Tetragonal Zr2VAg from first principles

This crystal was built from Zr2MoAg (P4/mmm) by replacing Mo by V.

Method
VASP relaxed the cell in r2SCAN, with PBE PAW potentials (V_sv, Zr_sv, Ag), a 500 eV cutoff, Gaussian smearing of 0.1 eV. That geometry also served for RPA@r2SCAN (VASP). A copy was also relaxed with PBEsol (GPAW).

Computing times, on virtual CPUs of a shared Intel Xeon server
Method | k-points | One run
r2SCAN (VASP) | 11×11×6 | not given
r2SCAN (GPAW) | 11×11×6 | 1.8 min on 6 CPUs
PBEsol (GPAW) | 11×11×6 | 1.9 min on 2 CPUs
LAK (VASP) | 11×11×6 | not given
RPA@r2SCAN (VASP) | n/a | not given
One run is the wall time to compute the 4-atom cell from scratch, at fixed geometry with those k-points, plus any analysis of its bands, orbitals and charges, which differs between methods. The RPA's time for a cell covers about twenty starts of its program, on the primitive cell and several k-meshes, which count as one run.

The RPA's numerical error is about 5 meV per atom in a crystal with a clear gap and 15 in one without, or at times three times that, so it doesn't resolve smaller differences. The Fermi velocity is from interpolated bands, which at times puts it 10 to 20% too low. The density of states is a broadened average over interpolated bands, and can be 20% or more from the value at the Fermi level itself.

Structure
The crystal is tetragonal (P4/mmm). Its primitive cell in POSCAR format:
Zr2VAg
1.0
3.2369 0 0
0 3.2369 0
0 0 7.3264
Zr V Ag
2 1 1
Direct
0 0 0.2267
0 0 0.7733
0.5 0.5 0
0.5 0.5 0.5

Properties
Formation energy (eV/atom): r2SCAN gives 0.030, PBEsol gives −0.003, RPA@r2SCAN gives 0.031
Volume per atom (Å³): r2SCAN gives 19.19, PBEsol gives 18.52
Density of states at E_F (states/eV per atom): r2SCAN gives 1.05, PBEsol gives 1.11
Mean Fermi velocity (10⁵ m/s): r2SCAN gives 2.9, PBEsol gives 2.8

It has no band gap in r2SCAN, and the states at the Fermi level are mainly V d and Zr d.

Stability
At 0 K, N12 in the program VASP finds no imaginary vibration at the zone centre. In r2SCAN it is unstable against its elements.